Computed properties of Co4NiCu2 (C2/m)

Co4NiCu2 was derived from Co5Cu2 (C2/m; itself made from Co by substitution) by replacing 20% of the Co by Ni in an ordered pattern.

How was it computed?
PBEsol: plane-wave DFT, gave the structure
HSE06: hybrid DFT, relaxed for itself
PET-OMat-S: machine-learned potential, relaxed for itself

Computing times, on virtual CPUs of a shared AMD EPYC server
Method | k-points | One run
PBEsol | 14×14×6 | 1.8 min on 2 CPUs
r2SCAN | 14×14×6 | 2.2 min on 2 CPUs
HSE06 | 11×11×5 | 1.9 min on 16 CPUs
PET-OMat-S | n/a | under 1 s on 1 CPU
PBEsol+DMFT (w2dynamics) | 14×14×6 | not given
One run is the wall time to compute the 7-atom cell from scratch, at fixed geometry with those k-points, plus any analysis of its bands, orbitals and charges, which differs between methods. DMFT's k-points and times are for primitive cells, which can have fewer atoms, and one run covers its bands and all the iterations of its loop.

HSE06 tends to make a metal's bands too wide and its moments too large, so a GGA is often nearer to measurement. Bulk Co4NiCu2 was computed with parallel spins. At its relaxed geometry under PBEsol, one antiparallel start ends about 25 meV per magnetic atom higher, and no other order was tried.

Where are the atoms?
data_Co4NiCu2
_symmetry_space_group_name_H-M 'C2/m'
_symmetry_Int_Tables_number 12
_cell_length_a 10.797
_cell_length_b 2.464
_cell_length_c 6.069
_cell_angle_alpha 90
_cell_angle_beta 112.37
_cell_angle_gamma 90
loop_
_atom_site_label
_atom_site_fract_x
_atom_site_fract_y
_atom_site_fract_z
Ni1 0 0 0
Co1 0.7172 0 0.1353
Co2 0.4254 0 0.2797
Cu1 0.142 0 0.426

What is known of its stability?
At 0 K, PET-OMat-S finds no imaginary vibration in a supercell of 28 atoms. In PBEsol it is unstable against its elements.

What does the calculation predict?
Formation energy (eV/atom): PBEsol gives 0.082, PET-OMat-S gives 0.079
Spin moment per atom (μB): PBEsol gives 1.00, HSE06 gives 1.29
Volume per atom (Å³): PBEsol gives 10.67, PET-OMat-S gives 11.13
Bulk modulus (GPa): PET-OMat-S gives 176

It has no band gap in PBEsol, and the states at the Fermi level are mainly Co d. It has none in HSE06 either. Dynamical mean-field theory (PBEsol+DMFT in w2dynamics; U = 7.3 eV and J = 0.88 eV on Co d; U = 8.5 eV and J = 0.93 eV on Ni d) describes the paramagnet at 600 K. Such results depend on U and J. The paramagnet is a Fermi liquid. It has a mass enhancement of 2.4 and unscreened d moments of up to 0.9 μB.